Relaxed structures: Y5Al3C4

The amount of B in Y5Al3C4 was varied, by putting it in place of one C atom (next to 2 Al) in cells of 48 and 24 atoms. In each cell the atoms and the lattice relaxed.

B substituting for C (next to 2 Al) in Y5Al3C4 (P4/mbm), 6.25% B, relaxed in r2SCAN:
{"group": "Amm2", "cell": {"a": 7.072, "b": 15.442, "c": 15.438}, "sites": [["Al", "4c", 0.2505, 0, 0.2953], ["Al", "4c", 0.2589, 0, 0.7058], ["Al", "8f", 0.2511, 0.2042, 0.9989], ["Al", "8f", 0.2539, 0.2484, 0.2508], ["B", "2a", 0, 0, 0.6365], ["C", "2a", 0, 0, 0.3639], ["C", "2b", 0.5, 0, 0.3654], ["C", "2b", 0.5, 0, 0.6323], ["C", "4c", 0.2499, 0, 0.1617], ["C", "4c", 0.2541, 0, 0.8396], ["C", "4d", 0, 0.1348, 0.9995], ["C", "4e", 0.5, 0.1337, 0.0003], ["C", "8f", 0.2508, 0.1631, 0.4997], ["Y", "4c", 0.2486, 0, 0.9998], ["Y", "4c", 0.2505, 0, 0.5023], ["Y", "4d", 0, 0.1088, 0.8351], ["Y", "4d", 0, 0.1095, 0.1612], ["Y", "4d", 0, 0.1604, 0.39], ["Y", "4d", 0, 0.166, 0.6089], ["Y", "4e", 0.5, 0.1096, 0.1602], ["Y", "4e", 0.5, 0.1103, 0.8419], ["Y", "4e", 0.5, 0.1593, 0.3905], ["Y", "4e", 0.5, 0.16, 0.6101]]}

B substituting for C (next to 2 Al) in Y5Al3C4 (P4/mbm), 6.25% B, relaxed in PBEsol:
{"group": "Amm2", "cell": {"a": 7.021, "b": 15.288, "c": 15.292}, "sites": [["Al", "4c", 0.2505, 0, 0.296], ["Al", "4c", 0.26, 0, 0.7054], ["Al", "8f", 0.251, 0.2036, 0.9987], ["Al", "8f", 0.2532, 0.2484, 0.2508], ["B", "2a", 0, 0, 0.6361], ["C", "2a", 0, 0, 0.3659], ["C", "2b", 0.5, 0, 0.3673], ["C", "2b", 0.5, 0, 0.6303], ["C", "4c", 0.25, 0, 0.1613], ["C", "4c", 0.2545, 0, 0.8401], ["C", "4d", 0, 0.1332, 0.9994], ["C", "4e", 0.5, 0.1323, 0.0005], ["C", "8f", 0.2506, 0.1625, 0.4997], ["Y", "4c", 0.2486, 0, 0.9999], ["Y", "4c", 0.251, 0, 0.5015], ["Y", "4d", 0, 0.1087, 0.8355], ["Y", "4d", 0, 0.1096, 0.1608], ["Y", "4d", 0, 0.1602, 0.39], ["Y", "4d", 0, 0.1659, 0.6088], ["Y", "4e", 0.5, 0.1097, 0.1602], ["Y", "4e", 0.5, 0.1104, 0.8422], ["Y", "4e", 0.5, 0.1594, 0.3904], ["Y", "4e", 0.5, 0.1599, 0.6099]]}

B substituting for C (next to 2 Al) in Y5Al3C4 (P4/mbm), 6.25% B, relaxed in HSE06:
{"group": "Amm2", "cell": {"a": 7.068, "b": 15.401, "c": 15.395}, "sites": [["Al", "4c", 0.2507, 0, 0.2951], ["Al", "4c", 0.2592, 0, 0.706], ["Al", "8f", 0.2511, 0.2044, 0.9988], ["Al", "8f", 0.2539, 0.2481, 0.2509], ["B", "2a", 0, 0, 0.6377], ["C", "2a", 0, 0, 0.3634], ["C", "2b", 0.5, 0, 0.3653], ["C", "2b", 0.5, 0, 0.6324], ["C", "4c", 0.25, 0, 0.1612], ["C", "4c", 0.2544, 0, 0.84], ["C", "4d", 0, 0.1356, 0.9995], ["C", "4e", 0.5, 0.1342, 0.0003], ["C", "8f", 0.2508, 0.1627, 0.4997], ["Y", "4c", 0.2485, 0, 0.9998], ["Y", "4c", 0.2505, 0, 0.5024], ["Y", "4d", 0, 0.1084, 0.8347], ["Y", "4d", 0, 0.1091, 0.1614], ["Y", "4d", 0, 0.1604, 0.3902], ["Y", "4d", 0, 0.1661, 0.6085], ["Y", "4e", 0.5, 0.1093, 0.1601], ["Y", "4e", 0.5, 0.11, 0.8421], ["Y", "4e", 0.5, 0.1591, 0.3907], ["Y", "4e", 0.5, 0.1599, 0.6097]]}

B substituting for C (next to 2 Al) in Y5Al3C4 (P4/mbm), 12.5% B, relaxed in r2SCAN:
24
Lattice="0 0 3.5646 10.9168 -0.0029 0 -0.0029 10.9168 0" pbc="T T T"
Y 8.409 0.563 0
C 3.979 1.469 0
Y 0.543 2.522 0
Y 6.023 2.949 0
C 9.415 3.955 0
Y 2.995 4.845 0
Y 7.979 6 0
B 1.482 6.942 0
Y 4.871 7.953 0
Y 10.302 8.451 0
C 6.926 9.436 0
Y 2.493 10.331 0
Al 10.897 0.047 1.782
C 7.217 1.757 1.782
Al 3.208 2.206 1.782
Al 8.675 3.215 1.782
C 1.781 3.659 1.782
Al 5.507 5.437 1.782
Y 0.042 5.502 1.782
C 9.116 7.238 1.782
Al 2.267 7.726 1.782
Al 7.663 8.665 1.782
C 3.727 9.187 1.782
Y 5.451 10.911 1.782

B substituting for C (next to 2 Al) in Y5Al3C4 (P4/mbm), 12.5% B, relaxed in PBEsol:
24
Lattice="0 0 3.5331 10.8176 0.0053 0 0.0053 10.8176 0" pbc="T T T"
Y 8.331 0.558 0
C 3.965 1.44 0
Y 0.544 2.492 0
Y 5.965 2.925 0
C 9.367 3.96 0
Y 2.965 4.801 0
Y 7.903 5.956 0
B 1.455 6.861 0
Y 4.843 7.89 0
Y 10.212 8.376 0
C 6.851 9.377 0
Y 2.484 10.249 0
Y 5.41 0.003 1.767
Al 10.795 0.049 1.767
C 7.152 1.745 1.767
Al 3.194 2.183 1.767
Al 8.608 3.202 1.767
C 1.759 3.631 1.767
Y 0.018 5.424 1.767
Al 5.455 5.389 1.767
C 9.042 7.17 1.767
Al 2.253 7.659 1.767
Al 7.594 8.606 1.767
C 3.705 9.111 1.767

B substituting for C (next to 2 Al) in Y5Al3C4 (P4/mbm), 12.5% B, relaxed in HSE06:
24
Lattice="0 0 3.562 10.8898 -0.0038 0 -0.0038 10.8898 0" pbc="T T T"
Y 8.384 0.564 0
C 3.964 1.469 0
Y 0.541 2.521 0
Y 6.011 2.937 0
C 9.387 3.94 0
Y 2.983 4.829 0
Y 7.964 5.984 0
B 1.485 6.932 0
Y 4.855 7.935 0
Y 10.272 8.426 0
C 6.912 9.407 0
Y 2.488 10.302 0
Al 10.867 0.051 1.781
C 7.193 1.746 1.781
Al 3.196 2.201 1.781
Al 8.651 3.204 1.781
C 1.772 3.655 1.781
Al 5.498 5.42 1.781
Y 0.045 5.492 1.781
C 9.098 7.215 1.781
Al 2.263 7.71 1.781
Al 7.644 8.639 1.781
C 3.722 9.169 1.781
Y 5.437 10.884 1.781
